Relaxed structures: SnSi7

In SnSi7, every Sn atom was replaced by C, Ge or Pb. Each began in the structure of SnSi7, and the atoms and the lattice relaxed within its symmetry.

SnSi7 (I-42m), relaxed in PBE (VASP):
{"group": "I-42m", "cell": {"a": 5.61, "c": 11.197}, "sites": [["Si", "2a", 0, 0, 0], ["Si", "4d", 0, 0.5, 0.25], ["Si", "8i", 0.2328, 0.2328, 0.8688], ["Sn", "2b", 0, 0, 0.5]]}

SnSi7 (I-42m), relaxed in r2SCAN+rVV10 (VASP):
{"group": "I-42m", "cell": {"a": 5.57, "c": 11.118}, "sites": [["Si", "2a", 0, 0, 0], ["Si", "4d", 0, 0.5, 0.25], ["Si", "8i", 0.2327, 0.2327, 0.8687], ["Sn", "2b", 0, 0, 0.5]]}

CSi7 (I-42m), relaxed in PBE (VASP):
{"group": "I-42m", "cell": {"a": 5.199, "c": 10.287}, "sites": [["C", "2b", 0, 0, 0.5], ["Si", "2a", 0, 0, 0], ["Si", "4d", 0, 0.5, 0.25], ["Si", "8i", 0.2131, 0.2131, 0.3866]]}

GeSi7 (I-42m), relaxed in PBE (VASP):
{"group": "I-42m", "cell": {"a": 5.499, "c": 10.998}, "sites": [["Ge", "2b", 0, 0, 0.5], ["Si", "2a", 0, 0, 0], ["Si", "4d", 0, 0.5, 0.25], ["Si", "8i", 0.2459, 0.2459, 0.8735]]}

PbSi7 (I-42m), relaxed in PBE (VASP):
{"group": "I-42m", "cell": {"a": 5.643, "c": 11.269}, "sites": [["Pb", "2b", 0, 0, 0.5], ["Si", "2a", 0, 0, 0], ["Si", "4d", 0, 0.5, 0.25], ["Si", "8i", 0.228, 0.228, 0.8668]]}

PbSi7 (I-42m), relaxed in r2SCAN+rVV10 (VASP):
{"group": "I-42m", "cell": {"a": 5.606, "c": 11.186}, "sites": [["Pb", "2b", 0, 0, 0.5], ["Si", "2a", 0, 0, 0], ["Si", "4d", 0, 0.5, 0.25], ["Si", "8i", 0.2274, 0.2274, 0.8667]]}

PbSi7 (I-42m), relaxed in LDA (SIESTA):
{"group": "I-42m", "cell": {"a": 5.587, "c": 11.159}, "sites": [["Pb", "2b", 0, 0, 0.5], ["Si", "2a", 0, 0, 0], ["Si", "4d", 0, 0.5, 0.25], ["Si", "8i", 0.2286, 0.2286, 0.867]]}

GeSi7 (I-42m), held on the lattice of SnSi7, relaxed in PBE (VASP):
{"group": "I-42m", "cell": {"a": 5.61, "c": 11.197}, "sites": [["Ge", "2b", 0, 0, 0.5], ["Si", "2a", 0, 0, 0], ["Si", "4d", 0, 0.5, 0.25], ["Si", "8i", 0.2458, 0.2458, 0.8735]]}
